KMn2H7 (Cmmm)

This crystal was derived from KTi2F7 (Cmmm) by replacing Ti by Mn, then replacing F by H.

We optimised the atoms and lattice with plane-wave r2SCAN in our DFT code, keeping the symmetry. For comparison we relaxed it with the hybrid HSE06 (our DFT code) and PBEsol (our DFT code).

Computing times, on virtual CPUs of a shared AMD EPYC server
Method | k-points | One run
r2SCAN (our DFT code) | 6×6×8 | 64 s on 1 CPU
r2SCAN (VASP) | 6×6×8 | not given
PBEsol (our DFT code) | 6×6×8 | 29 s on 1 CPU
r2SCAN+rVV10 (our DFT code) | 6×6×8 | 64 s on 1 CPU
TM (VASP) | 6×6×8 | not given
HSE06 (our DFT code) | 6×6×8 | 2.7 min on 4 CPUs
PBEsol+DMFT (w2dynamics) | 10×8×8 | not given
One run is the wall time to compute the 10-atom cell from scratch, at fixed geometry with those k-points, plus any analysis of its bands, orbitals and charges, which differs between methods. DMFT's k-points and times are for primitive cells, which can have fewer atoms, and one run covers its bands and all the iterations of its loop.

r2SCAN tends to overstate a metal's moments. The formation energy's elemental references include antiferromagnetic fcc Mn. HSE06 tends to make a metal's bands too wide and its moments too large, so a GGA is often nearer to measurement. The density of states is a broadened average over interpolated bands, and can be 20% or more from the value at the Fermi level itself. Bulk KMn2H7 was computed with parallel spins. At its relaxed geometry under PBEsol, the lower of two antiparallel starts ends about 25 meV per magnetic atom higher, and no other order was tried. That test may not hold for r2SCAN, which finds much larger moments.

The crystal is orthorhombic (Cmmm). Its primitive cell in POSCAR format:
KMn2H7
1.0
2.6354 -4.8816 0
2.6354 4.8816 0
0 0 3.6353
H K Mn
7 1 2
Direct
0.5 0.5 0.5
0.675 0.325 0
0.325 0.675 0
0.0191 0.3358 0.5
0.9809 0.6642 0.5
0.3358 0.0191 0.5
0.6642 0.9809 0.5
0 0 0
0.6891 0.3109 0.5
0.3109 0.6891 0.5

At 0 K, PBEsol finds no imaginary vibration at the zone centre.

Property | r2SCAN | HSE06 | PBEsol
Formation energy (eV/atom) | −0.075 | −0.006 | −0.020
Spin moment per atom (μB) | 0.74 | 0.80 | 0.58
Volume per atom (Å³) | 9.35 | 9.94 | 8.41
Bulk modulus (GPa) | n/a | n/a | 55
Density of states at E_F (states/eV per atom) | 0.15 | 0.05 | 0.30

It has no band gap in r2SCAN, and the states at the Fermi level are mainly Mn d. It has none in HSE06 either. Dynamical mean-field theory (PBEsol+DMFT in w2dynamics; U = 6.8 eV and J = 0.76 eV on Mn d) describes the paramagnet at 600 K. Such results depend on U and J. The paramagnet is a bad metal, in which d electrons of Mn scatter too strongly to form quasiparticles, so it has no mass enhancement. It has unscreened d moments of up to 3.4 μB.